Monoclinic Lu2In2Se5S from first principles

This crystal was built from YInSe3 (P3m1) by replacing 16.7% of the Se by S in an ordered pattern, then replacing Y by Lu.

The geometry is from rVV10 (420 eV cutoff) under symmetry constraints. Values from the hybrid HSE06+D3(BJ) follow a separate relaxation.

Computing times, on virtual CPUs of a shared AMD EPYC server
Method | k-points | One run
rVV10 | 6×4×6 | 2.2 min on 1 CPU
r2SCAN+D3(BJ) | 6×4×6 | 1.7 min on 1 CPU
r2SCAN0 | 3×2×3 | 2.3 min on 2 CPUs
HSE06+D3(BJ) | 4×3×4 | 2.9 min on 2 CPUs
One run is the wall time to compute the 10-atom cell from scratch, at fixed geometry with those k-points, plus any analysis of its bands, orbitals and charges, which differs between methods. Semilocal runs correct the energies, forces and stresses of HSE06+D3(BJ) for a coarse k-mesh, and a single run's time leaves them out.

The formation energy's elemental references include the S8 molecule. HSE06+D3(BJ): In tests on layered crystals, this functional made a layer's own lattice about 1% too small, and put the layers about 3% too close. The HSE06+D3(BJ) k-mesh is coarse, which can put its gap about 0.05 eV off. The geometry comes from the rVV10 functional, which tends to make lattice constants too large, by up to about 3%.

Band gap (eV): rVV10 gives 0.34, HSE06+D3(BJ) gives 1.41
Formation energy (eV/atom): rVV10 gives −1.134, HSE06+D3(BJ) gives −1.358
Volume per atom (Å³): rVV10 gives 28.22, HSE06+D3(BJ) gives 26.31
Bulk modulus (GPa): rVV10 gives 37

In rVV10 the gap is direct; the valence edge is mainly Se p. r2SCAN0 typically makes a semiconductor's gap 0.7 eV too wide. The hybrid r2SCAN0 in a DFT program disagrees on the band gap, giving 2.13 eV.

At 0 K, rVV10 finds no imaginary vibration at the zone centre.

data_Lu2In2Se5S
_symmetry_space_group_name_H-M 'Cm'
_symmetry_Int_Tables_number 8
_cell_length_a 20.51
_cell_length_b 4.118
_cell_length_c 7.125
_cell_angle_alpha 90
_cell_angle_beta 110.29
_cell_angle_gamma 90
loop_
_atom_site_label
_atom_site_fract_x
_atom_site_fract_y
_atom_site_fract_z
S1 0.7298 0 0.7297
Se1 0.2192 0 0.2182
Se2 0.4167 0 0.7507
Se3 0.9172 0 0.2513
Se4 0.576 0 0.2432
Se5 0.0767 0 0.7432
Lu1 0.0029 0 0.0026
Lu2 0.5035 0 0.5046
In1 0.2819 0 0.6169
In2 0.7827 0 0.1128